Relaxed structures: Hf3Zn3N

In Hf3Zn3N, one Hf atom in 12 was replaced by Sr or Y. All runs used one cell of 28 atoms, in which the atoms and the lattice relaxed.

Sr substituting for Hf in Hf3Zn3N (Fd-3m), 1 in 12, relaxed in r2SCAN:
{"group": "Imm2", "cell": {"a": 8.467, "b": 8.611, "c": 12.034}, "sites": [["Hf", "2a", 0, 0, 0.1877], ["Hf", "2a", 0, 0, 0.8079], ["Hf", "2b", 0, 0.5, 0.5647], ["Hf", "8e", 0.1845, 0.1788, 0.9969], ["Hf", "8e", 0.1869, 0.311, 0.747], ["N", "4c", 0.2482, 0, 0.1236], ["N", "4d", 0, 0.2365, 0.8689], ["Sr", "2b", 0, 0.5, 0.9512], ["Zn", "4c", 0.1548, 0, 0.4164], ["Zn", "4c", 0.1615, 0.5, 0.3328], ["Zn", "4c", 0.2415, 0, 0.6332], ["Zn", "4d", 0, 0.1645, 0.5788], ["Zn", "4d", 0, 0.2528, 0.3772], ["Zn", "4d", 0, 0.3302, 0.1754]]}

Sr substituting for Hf in Hf3Zn3N (Fd-3m), 1 in 12, relaxed in PBEsol:
{"group": "Imm2", "cell": {"a": 8.414, "b": 8.551, "c": 11.949}, "sites": [["Hf", "2a", 0, 0, 0.1875], ["Hf", "2a", 0, 0, 0.8074], ["Hf", "2b", 0, 0.5, 0.5643], ["Hf", "8e", 0.1846, 0.1792, 0.9972], ["Hf", "8e", 0.1868, 0.311, 0.7472], ["N", "4c", 0.2486, 0, 0.1242], ["N", "4d", 0, 0.2371, 0.8692], ["Sr", "2b", 0, 0.5, 0.9507], ["Zn", "4c", 0.1554, 0, 0.4168], ["Zn", "4c", 0.1616, 0.5, 0.3324], ["Zn", "4c", 0.2422, 0, 0.6324], ["Zn", "4d", 0, 0.1646, 0.5792], ["Zn", "4d", 0, 0.2526, 0.3773], ["Zn", "4d", 0, 0.3304, 0.175]]}

Sr substituting for Hf in Hf3Zn3N (Fd-3m), 1 in 12, relaxed in HSE06:
{"group": "Imm2", "cell": {"a": 8.525, "b": 8.669, "c": 12.112}, "sites": [["Hf", "2a", 0, 0, 0.1857], ["Hf", "2a", 0, 0, 0.8094], ["Hf", "2b", 0, 0.5, 0.5655], ["Hf", "8e", 0.1831, 0.1769, 0.9966], ["Hf", "8e", 0.1855, 0.3136, 0.7472], ["N", "4c", 0.2483, 0, 0.1231], ["N", "4d", 0, 0.2364, 0.8688], ["Sr", "2b", 0, 0.5, 0.9513], ["Zn", "4c", 0.1556, 0, 0.4154], ["Zn", "4c", 0.1627, 0.5, 0.3334], ["Zn", "4c", 0.2411, 0, 0.6341], ["Zn", "4d", 0, 0.1657, 0.5793], ["Zn", "4d", 0, 0.2534, 0.3775], ["Zn", "4d", 0, 0.3285, 0.1749]]}

Sr substituting for Hf in Hf3Zn3N (Fd-3m), 1 in 12, relaxed in HISS:
{"group": "Imm2", "cell": {"a": 8.505, "b": 8.641, "c": 12.082}, "sites": [["Hf", "2a", 0, 0, 0.1857], ["Hf", "2a", 0, 0, 0.8098], ["Hf", "2b", 0, 0.5, 0.5651], ["Hf", "8e", 0.1836, 0.1774, 0.9965], ["Hf", "8e", 0.1859, 0.3136, 0.7472], ["N", "4c", 0.2483, 0, 0.1227], ["N", "4d", 0, 0.2365, 0.8687], ["Sr", "2b", 0, 0.5, 0.9517], ["Zn", "4c", 0.155, 0, 0.4156], ["Zn", "4c", 0.1626, 0.5, 0.3334], ["Zn", "4c", 0.2409, 0, 0.6345], ["Zn", "4d", 0, 0.1651, 0.5789], ["Zn", "4d", 0, 0.2535, 0.3774], ["Zn", "4d", 0, 0.329, 0.1753]]}

Y substituting for Hf in Hf3Zn3N (Fd-3m), 1 in 12, relaxed in r2SCAN:
{"group": "Imm2", "cell": {"a": 8.459, "b": 8.531, "c": 11.99}, "sites": [["Hf", "2a", 0, 0, 0.1879], ["Hf", "2a", 0, 0, 0.8101], ["Hf", "2b", 0, 0.5, 0.5645], ["Hf", "8e", 0.1858, 0.1821, 0.9987], ["Hf", "8e", 0.1868, 0.311, 0.748], ["N", "4c", 0.249, 0, 0.125], ["N", "4d", 0, 0.2428, 0.8723], ["Y", "2b", 0, 0.5, 0.9443], ["Zn", "4c", 0.1584, 0, 0.4175], ["Zn", "4c", 0.1627, 0.5, 0.3322], ["Zn", "4c", 0.2459, 0, 0.6288], ["Zn", "4d", 0, 0.1636, 0.5801], ["Zn", "4d", 0, 0.2521, 0.3758], ["Zn", "4d", 0, 0.3342, 0.1717]]}

Y substituting for Hf in Hf3Zn3N (Fd-3m), 1 in 12, relaxed in PBEsol:
{"group": "Imm2", "cell": {"a": 8.404, "b": 8.476, "c": 11.908}, "sites": [["Hf", "2a", 0, 0, 0.1883], ["Hf", "2a", 0, 0, 0.8097], ["Hf", "2b", 0, 0.5, 0.5642], ["Hf", "8e", 0.1858, 0.1826, 0.9989], ["Hf", "8e", 0.1871, 0.3108, 0.7482], ["N", "4c", 0.249, 0, 0.1253], ["N", "4d", 0, 0.2431, 0.8722], ["Y", "2b", 0, 0.5, 0.9439], ["Zn", "4c", 0.1586, 0, 0.4177], ["Zn", "4c", 0.1626, 0.5, 0.332], ["Zn", "4c", 0.2464, 0, 0.6282], ["Zn", "4d", 0, 0.1636, 0.5802], ["Zn", "4d", 0, 0.252, 0.3759], ["Zn", "4d", 0, 0.3345, 0.1713]]}

Y substituting for Hf in Hf3Zn3N (Fd-3m), 1 in 12, relaxed in HSE06:
{"group": "Imm2", "cell": {"a": 8.512, "b": 8.585, "c": 12.068}, "sites": [["Hf", "2a", 0, 0, 0.1866], ["Hf", "2a", 0, 0, 0.8114], ["Hf", "2b", 0, 0.5, 0.5654], ["Hf", "8e", 0.184, 0.1806, 0.9986], ["Hf", "8e", 0.1853, 0.3128, 0.7479], ["N", "4c", 0.2492, 0, 0.1247], ["N", "4d", 0, 0.2429, 0.8723], ["Y", "2b", 0, 0.5, 0.9435], ["Zn", "4c", 0.1593, 0, 0.4168], ["Zn", "4c", 0.164, 0.5, 0.3327], ["Zn", "4c", 0.2458, 0, 0.6291], ["Zn", "4d", 0, 0.1647, 0.5807], ["Zn", "4d", 0, 0.2525, 0.376], ["Zn", "4d", 0, 0.333, 0.1711]]}

Y substituting for Hf in Hf3Zn3N (Fd-3m), 1 in 12, relaxed in HISS:
{"group": "Imm2", "cell": {"a": 8.491, "b": 8.56, "c": 12.035}, "sites": [["Hf", "2a", 0, 0, 0.1865], ["Hf", "2a", 0, 0, 0.8115], ["Hf", "2b", 0, 0.5, 0.5653], ["Hf", "8e", 0.1845, 0.1808, 0.9984], ["Hf", "8e", 0.1857, 0.3127, 0.7479], ["N", "4c", 0.2492, 0, 0.1244], ["N", "4d", 0, 0.2429, 0.8724], ["Y", "2b", 0, 0.5, 0.9438], ["Zn", "4c", 0.1588, 0, 0.417], ["Zn", "4c", 0.1638, 0.5, 0.3326], ["Zn", "4c", 0.2456, 0, 0.6294], ["Zn", "4d", 0, 0.1643, 0.5805], ["Zn", "4d", 0, 0.2527, 0.376], ["Zn", "4d", 0, 0.3333, 0.1715]]}
